YHf2Rh3 (P4/mmm)

The starting structure is a calculated one from the Alexandria database (agm003436631).

The geometry is from r2SCAN (our DFT code, 500 eV cutoff) under symmetry constraints. Values from PBEsol (our DFT code) follow a separate relaxation.

Computing times, on virtual CPUs of a shared AMD EPYC server
Method | k-points | One run
r2SCAN (our DFT code) | 11×11×4 | 39 s on 1 CPU
PBEsol (our DFT code) | 11×11×4 | 34 s on 1 CPU
SCAN (VASP) | 11×11×4 | not given
MS-B86bl (VASP) | 11×11×4 | not given
HSE06 (our DFT code) | 9×9×3 | 43 s on 4 CPUs
HISS+SOC (our DFT code) | 9×9×3 | 80 s on 16 CPUs
One run is the wall time to compute the 6-atom cell from scratch, at fixed geometry with those k-points, plus any analysis of its bands, orbitals and charges, which differs between methods.

The plasma energy is the unscreened one, from the bands' slopes on the Fermi surface, which was sampled on a fine grid of its own, and not on the k-mesh. It is not the plasmon's energy, which is shifted by transitions between bands. Among metals that have been measured, Drude fits to optical data mostly come within 10% of such values for simple and noble metals. They are up to about 40% lower for transition metals and their compounds, and lower still for strongly correlated ones. The mean over directions is a root mean square. Spin-orbit coupling can matter with Hf: in tests on metals with 5d elements, it lowered the plasma energy by 5% typically and 17% at most. The resistivity is only the part that phonons cause in a perfect, ordered crystal, by the Boltzmann equation with harmonic phonons and no thermal expansion. In tests, half of 74 compounds measured 1.1 to 2 times r2SCAN's value, or 1.2 to 2.1 times PBEsol's, in part from their defects. A quarter measured more, carbides often several times as much, and a few about a third less than was computed. Spin-orbit coupling is left out, and can matter with Hf: in tests with Ta, W, Re, Ir and Pt, leaving it out put the resistivity 4 to 36% low. The mean over directions is the inverse of the mean conductivity, and is near a polycrystal's value.

Property | Method and value
Formation energy (eV/atom) | r2SCAN gives −0.918, PBEsol gives −0.840
Volume per atom (Å³) | r2SCAN gives 18.29, PBEsol gives 17.84
Resistivity from phonons at 300 K (mean over directions), in μΩ cm | r2SCAN gives 30.7, PBEsol gives 28.7
Drude plasma energy (mean over directions), in eV | r2SCAN gives 4.48, PBEsol gives 4.87

It has no band gap in r2SCAN, and the states at the Fermi level are mainly Rh d and Hf d. It has none in HSE06 or HISS+SOC either.

At 0 K, r2SCAN finds no imaginary vibration in a supercell of 192 atoms.

The crystal is tetragonal (P4/mmm). Its primitive cell in POSCAR format:
YHf2Rh3
1.0
3.2286 0 0
0 3.2286 0
0 0 10.527
Y Rh Hf
1 3 2
Direct
0 0 0
0.5 0.5 0.5
0.5 0.5 0.1996
0.5 0.5 0.8004
0 0 0.3399
0 0 0.6601